Magnetic moments of Cr8PdGe2Sb4 (I-42m)

The starting structure is that of Nb8PdSi2Sb4 (I-42m), with Nb replaced by Cr, and Si replaced by Ge.

Method
VASP relaxed the atoms and the lattice in PBE, with PBE PAW potentials (Cr_pv, Ge_d, Pd, Sb), a 520 eV cutoff, Gaussian smearing of 0.1 eV and 6×6×6 k-points along the computed cell's own vectors. The spins are collinear and spin–orbit coupling is left out, so no moment has an orbital part. An atom's moment is the part within a sphere round it, so the atoms' moments needn't add up to the cell's. In a test, such moments on V to Ni lay typically 0.2 to 0.4 μB from measured ordered moments. In a test, a search of spin orders like the one below ended with antiparallel spins for three in four known antiferromagnets, and with parallel ones for seven in eight ferromagnets.

Computing times, on virtual CPUs of a shared server
Method | k-points | Work | Runs | Total CPU time
PBE (VASP) | 6×6×6 | 1 cell of 15 atoms, relaxed | 6 | 7.2 h
A total includes any relaxation, mostly from another method's geometry, and further runs for band edges, spin states, other properties or references, whose cells and meshes can differ.

The PBE formation energy is against the pure elements, each relaxed by the same method, and has no fitted corrections. In a test on known compounds, such values lay typically 0.05 eV per atom from measured enthalpies, and over 0.18 in one case of ten.

Structure
The crystal is tetragonal, I-42m (No. 121), with a = 9.815 Å, c = 4.895 Å. These and the sites are of the conventional cell, and the computed one has 15 atoms.

Element | Site | Position | Spin moment in PBE (μB)
Cr | 16j | 0.2098, 0.4220, 0.2381 | 1.53
Ge | 4c | 0, 1/2, 0 | −0.09
Pd | 2b | 0, 0, 1/2 | −0.05
Sb | 8i | 0.1567, 0.1567, 0.1984 | −0.09

Results
Property | Method and value
Net spin moment of the 15-atom cell | PBE gives 12.00 μB
Formation energy | PBE gives 0.174 eV/atom
Volume | PBE gives 15.72 Å³ per atom

In PBE the state given has parallel spins, and no gap or one of under 0.1 eV. Its spins started with sizes of 3 μB on Cr. The crystal was first relaxed from a start with parallel spins, and two other patterns of signs were then tried at that geometry. The first state is the one given. The nearest other had antiparallel spins that don't cancel, with a net moment of 9.05 μB for this cell, and lay 5 meV per atom of Cr above it. So small a difference leaves the true order open. The relaxation kept the symmetry of the atoms and their starting spins. Any distortions of under 0.02 Å were then averaged out.

As the formation energy is positive, the crystal is unstable against its elements in this method.